Relaxed structures: PbTiO3

Biaxial strain was applied to PbTiO3 in the (110) plane. Positive strain is tensile. The atoms and the rest of the lattice relaxed, so that the only stress is the imposed one.

PbTiO3 (P4mm), relaxed in PBE+U (VASP):
{"group": "P4mm", "cell": {"a": 3.887, "c": 4.598}, "sites": [["O", "1b", 0.5, 0.5, 0.9786], ["O", "2c", 0, 0.5, 0.4886], ["Pb", "1a", 0, 0, 0.1434], ["Ti", "1b", 0.5, 0.5, 0.591]]}

PbTiO3 (P4mm), -1.6% biaxial strain in the (110) plane, relaxed in PBEsol (Quantum ESPRESSO) (doubtful):
{"group": "Cmm2", "cell": {"a": 5.374, "b": 5.511, "c": 4.19}, "sites": [["O", "2b", 0, 0.5, 0.0032], ["O", "4c", 0.25, 0.25, 0.4964], ["Pb", "2a", 0, 0, 0.1146], ["Ti", "2b", 0, 0.5, 0.5797]]}

PbTiO3 (P4mm), -1.6% biaxial strain in the (110) plane, relaxed in PBE+U (VASP):
{"group": "Cmm2", "cell": {"a": 5.409, "b": 5.54, "c": 4.525}, "sites": [["O", "2b", 0, 0.5, 0.9852], ["O", "4c", 0.25, 0.25, 0.49], ["Pb", "2a", 0, 0, 0.1356], ["Ti", "2b", 0, 0.5, 0.5894]]}

PbTiO3 (P4mm), -1.6% biaxial strain in the (110) plane, relaxed in LDA (CP2K):
{"group": "Cmm2", "cell": {"a": 5.356, "b": 5.497, "c": 4.026}, "sites": [["O", "2b", 0, 0.5, 0.0134], ["O", "4c", 0.25, 0.25, 0.4988], ["Pb", "2a", 0, 0, 0.1073], ["Ti", "2b", 0, 0.5, 0.5719]]}

PbTiO3 (P4mm), -0.8% biaxial strain in the (110) plane, relaxed in PBEsol (Quantum ESPRESSO) (doubtful):
{"group": "Cmm2", "cell": {"a": 5.417, "b": 5.485, "c": 4.224}, "sites": [["O", "2b", 0, 0.5, 0.9999], ["O", "4c", 0.25, 0.25, 0.4951], ["Pb", "2a", 0, 0, 0.119], ["Ti", "2b", 0, 0.5, 0.5812]]}

PbTiO3 (P4mm), -0.8% biaxial strain in the (110) plane, relaxed in PBE+U (VASP):
{"group": "Cmm2", "cell": {"a": 5.453, "b": 5.518, "c": 4.561}, "sites": [["O", "2b", 0, 0.5, 0.9819], ["O", "4c", 0.25, 0.25, 0.4892], ["Pb", "2a", 0, 0, 0.1395], ["Ti", "2b", 0, 0.5, 0.5903]]}

PbTiO3 (P4mm), -0.8% biaxial strain in the (110) plane, relaxed in LDA (CP2K):
{"group": "Cmm2", "cell": {"a": 5.4, "b": 5.469, "c": 4.059}, "sites": [["O", "2b", 0, 0.5, 0.0104], ["O", "4c", 0.25, 0.25, 0.497], ["Pb", "2a", 0, 0, 0.1119], ["Ti", "2b", 0, 0.5, 0.5738]]}

PbTiO3 (P4mm), +0.8% biaxial strain in the (110) plane, relaxed in PBEsol (Quantum ESPRESSO) (doubtful):
{"group": "Cmm2", "cell": {"a": 5.439, "b": 5.505, "c": 4.292}, "sites": [["O", "2b", 0, 0.5, 0.0067], ["O", "4c", 0.25, 0.25, 0.5071], ["Pb", "2a", 0, 0, 0.8724], ["Ti", "2b", 0, 0.5, 0.4164]]}

PbTiO3 (P4mm), +0.8% biaxial strain in the (110) plane, relaxed in PBE+U (VASP):
{"group": "Cmm2", "cell": {"a": 5.477, "b": 5.541, "c": 4.635}, "sites": [["O", "2b", 0, 0.5, 0.0246], ["O", "4c", 0.25, 0.25, 0.5121], ["Pb", "2a", 0, 0, 0.8527], ["Ti", "2b", 0, 0.5, 0.4083]]}

PbTiO3 (P4mm), +0.8% biaxial strain in the (110) plane, relaxed in LDA (CP2K):
{"group": "Cmm2", "cell": {"a": 5.419, "b": 5.487, "c": 4.124}, "sites": [["O", "2b", 0, 0.5, 0.9962], ["O", "4c", 0.25, 0.25, 0.5058], ["Pb", "2a", 0, 0, 0.8791], ["Ti", "2b", 0, 0.5, 0.423]]}

PbTiO3 (P4mm), +1.6% biaxial strain in the (110) plane, relaxed in PBEsol (Quantum ESPRESSO) (doubtful):
{"group": "Cmm2", "cell": {"a": 5.417, "b": 5.549, "c": 4.326}, "sites": [["O", "2b", 0, 0.5, 0.0101], ["O", "4c", 0.25, 0.25, 0.5081], ["Pb", "2a", 0, 0, 0.8682], ["Ti", "2b", 0, 0.5, 0.4154]]}

PbTiO3 (P4mm), +1.6% biaxial strain in the (110) plane, relaxed in PBE+U (VASP):
{"group": "Cmm2", "cell": {"a": 5.459, "b": 5.584, "c": 4.672}, "sites": [["O", "2b", 0, 0.5, 0.028], ["O", "4c", 0.25, 0.25, 0.5126], ["Pb", "2a", 0, 0, 0.8488], ["Ti", "2b", 0, 0.5, 0.4078]]}

PbTiO3 (P4mm), +1.6% biaxial strain in the (110) plane, relaxed in LDA (CP2K):
{"group": "Cmm2", "cell": {"a": 5.396, "b": 5.53, "c": 4.157}, "sites": [["O", "2b", 0, 0.5, 0.9995], ["O", "4c", 0.25, 0.25, 0.5069], ["Pb", "2a", 0, 0, 0.8749], ["Ti", "2b", 0, 0.5, 0.4216]]}

PbTiO3 (P4mm), +1.6% biaxial strain in the (110) plane, other dimensions held, relaxed in PBEsol (Quantum ESPRESSO) (doubtful):
{"group": "Cmm2", "cell": {"a": 5.461, "b": 5.549, "c": 4.326}, "sites": [["O", "2b", 0, 0.5, 0.0112], ["O", "4c", 0.25, 0.25, 0.5083], ["Pb", "2a", 0, 0, 0.8661], ["Ti", "2b", 0, 0.5, 0.4159]]}

PbTiO3 (P4mm), +1.6% biaxial strain in the (110) plane, other dimensions held, relaxed in PBE+U (VASP):
{"group": "Cmm2", "cell": {"a": 5.497, "b": 5.584, "c": 4.672}, "sites": [["O", "2b", 0, 0.5, 0.0289], ["O", "4c", 0.25, 0.25, 0.5128], ["Pb", "2a", 0, 0, 0.847], ["Ti", "2b", 0, 0.5, 0.4083]]}

PbTiO3 (P4mm), +1.6% biaxial strain in the (110) plane, other dimensions held, relaxed in LDA (CP2K):
{"group": "Cmm2", "cell": {"a": 5.443, "b": 5.53, "c": 4.157}, "sites": [["O", "2b", 0, 0.5, 0.0006], ["O", "4c", 0.25, 0.25, 0.5072], ["Pb", "2a", 0, 0, 0.8727], ["Ti", "2b", 0, 0.5, 0.4221]]}
